Relaxed structures: Zn2SeTe

One point defect at a time was put into Zn2SeTe: Zn vacancy (next to 3 Se and 1 Te); Te vacancy; Zn-on-Te antisite. The perfect cell has 36 atoms. Its lattice was held, and the atoms relaxed.

A neutral Zn vacancy (next to 3 Se and 1 Te) in Zn2SeTe (P3m1), 36-atom cell, relaxed in PBEsol (VASP):
{"group": "R3m", "cell": {"a": 12.406, "c": 20.387}, "sites": [["Se", "9b", 0.109, 0.218, 0.9274], ["Se", "9b", 0.1102, 0.5551, 0.2625], ["Se", "9b", 0.1109, 0.2218, 0.2634], ["Te", "3a", 0, 0, 0.0965], ["Te", "3a", 0, 0, 0.4317], ["Te", "3a", 0, 0, 0.7768], ["Te", "18c", 0.0001, 0.3355, 0.4319], ["Zn", "3a", 0, 0, 0.2268], ["Zn", "3a", 0, 0, 0.5618], ["Zn", "9b", 0.1057, 0.2113, 0.7151], ["Zn", "9b", 0.1089, 0.5545, 0.7107], ["Zn", "9b", 0.1098, 0.5549, 0.0496], ["Zn", "18c", 0.0006, 0.3395, 0.5632]]}

A neutral Te vacancy in Zn2SeTe (P3m1), 36-atom cell, relaxed in PBEsol (VASP):
{"group": "R3m", "cell": {"a": 12.406, "c": 20.387}, "sites": [["Se", "9b", 0.1071, 0.5536, 0.9313], ["Se", "9b", 0.1075, 0.215, 0.9313], ["Se", "9b", 0.1091, 0.5545, 0.261], ["Te", "3a", 0, 0, 0.4305], ["Te", "3a", 0, 0, 0.7585], ["Te", "18c", 0.0036, 0.3193, 0.0956], ["Zn", "3a", 0, 0, 0.2607], ["Zn", "3a", 0, 0, 0.5604], ["Zn", "3a", 0, 0, 0.8859], ["Zn", "9b", 0.0765, 0.1529, 0.0513], ["Zn", "9b", 0.1054, 0.5527, 0.0527], ["Zn", "9b", 0.1071, 0.5535, 0.3821], ["Zn", "18c", 0.0018, 0.3287, 0.8912]]}

A neutral Zn-on-Te antisite in Zn2SeTe (P3m1), 36-atom cell, relaxed in PBEsol (VASP):
36
Lattice="0 7.1624 6.7956 -6.2028 3.5812 -6.7956 -6.2028 -3.5812 6.7956" pbc="T T T"
Se -6.238 3.577 -6.057
Zn -6.627 4.141 -3.714
Te -4.439 2.593 -2.607
Te -8.307 2.456 -2.542
Zn -6.06 6.054 -2.173
Zn -4.198 2.417 0.004
Zn -8.26 2.436 0.103
Zn -6.021 6.077 0.18
Se -2.091 3.557 0.738
Se -8.258 0.05 0.844
Se -4.114 0.015 0.78
Se -10.393 3.553 0.833
Se -6.209 3.619 0.878
Se -8.244 7.143 0.878
Se -3.999 7.244 1.018
Zn -1.797 2.938 3.082
Zn -4.239 -0.057 3.235
Zn -10.146 3.695 3.223
Zn -8.42 -0.036 3.29
Zn -6.175 3.582 3.306
Zn -8.259 7.191 3.306
Zn -4.057 7.21 3.455
Te -6.322 -1.259 4.172
Te -2.044 5.608 4.188
Te -4.097 2.326 4.254
Te -8.273 2.354 4.319
Te -10.371 5.987 4.319
Te -6.194 5.977 4.295
Zn -6.265 -1.227 6.779
Zn -2.076 5.904 6.8
Zn -4.091 2.377 6.899
Zn -6.195 5.976 6.919
Zn -8.244 2.419 6.969
Zn -10.3 5.98 6.969
Se -6.156 3.572 7.64
Zn -6.311 3.474 10.086
